ScAg2Zn (Fm-3m)

This crystal was modelled from ScAu2Zn (Fm-3m) by replacing Au by Ag.

Method
The geometry is from r2SCAN (our DFT code, 500 eV cutoff) under symmetry constraints. Values from the hybrid HSE06 (our DFT code) follow a separate relaxation.

Computing times, on virtual CPUs of a shared AMD EPYC server
Method | k-points | One run
r2SCAN (our DFT code) | 11×11×11 | 24 s on 1 CPU
r2SCAN (VASP) | 11×11×11 | not given
r2SCAN+D3(BJ)-ATM+SOC (our DFT code) | 11×11×11 | 33 s on 1 CPU
TM (VASP) | 11×11×11 | not given
HSE06 (our DFT code) | 9×9×9 | 28 s on 6 CPUs
HISS (our DFT code) | 9×9×9 | 27 s on 6 CPUs
One run is the wall time to compute the 4-atom cell from scratch, at fixed geometry with those k-points, plus any analysis of its bands, orbitals and charges, which differs between methods.

A machine-learned potential finds that this structure, once disturbed, distorts and gains at least 24 meV per atom. The plasma energy is the unscreened one, from the bands' slopes on the Fermi surface, which was sampled on a fine grid of its own, and not on the k-mesh. It is not the plasmon's energy, which is shifted by transitions between bands. Among metals that have been measured, Drude fits to optical data mostly come within 10% of such values for simple and noble metals. They are up to about 40% lower for transition metals and their compounds, and lower still for strongly correlated ones. The product ρλ of resistivity and mean free path follows from the Fermi surface alone, which was sampled on a fine grid of its own, and not on the k-mesh. It assumes one mean free path λ for all electrons, and gives neither ρ nor λ by itself. The smaller it is, the less resistivity a thin film's or wire's surfaces add. As a guide to real films it is rough: among metals that have been measured, fits to resistivity against thickness match it for some, and are larger for most, at times tenfold. HSE06 tends to make a metal's bands too wide and its moments too large, so a GGA is often nearer to measurement.

Structure
The crystal is cubic (Fm-3m). Its primitive cell in extended XYZ format, in Å:
4
Lattice="0 3.2645 3.2645 3.2645 0 3.2645 3.2645 3.2645 0" pbc="T T T"
Sc 0 0 0
Zn 3.265 3.265 3.265
Ag 1.632 1.632 1.632
Ag 4.897 4.897 4.897

Properties
Property | Method and value
Formation energy (eV/atom) | r2SCAN gives −0.224, HSE06 gives −0.228
Volume per atom (Å³) | r2SCAN gives 17.40, HSE06 gives 17.83
Drude plasma energy (mean over directions), in eV | r2SCAN gives 5.41
Resistivity times mean free path, ρλ (mean over directions), in 10⁻¹⁶ Ω m² | r2SCAN gives 10.47

It has no band gap in r2SCAN. It has none in HSE06 or HISS either.

Stability
At 0 K, PBEsol in our DFT code finds no imaginary vibration at the zone centre, though the machine-learned potential PET-OMAD-S finds a vibration that is very soft or unstable.